Relaxed structures: PbGeAs2

In PbGeAs2, every Ge atom was replaced by Si or Sn. Each began in the structure of PbGeAs2, and the atoms and the lattice relaxed within its symmetry.

PbSnAs2 (R3m), held on the lattice of PbGeAs2, relaxed in PBE+D3(BJ) (GPAW):
{"group": "R3m", "cell": {"a": 3.973, "c": 26.264}, "sites": [["As", "3a", 0, 0, 0.5157], ["As", "3a", 0, 0, 0.9952], ["Pb", "3a", 0, 0, 0.1254], ["Sn", "3a", 0, 0, 0.6137]]}
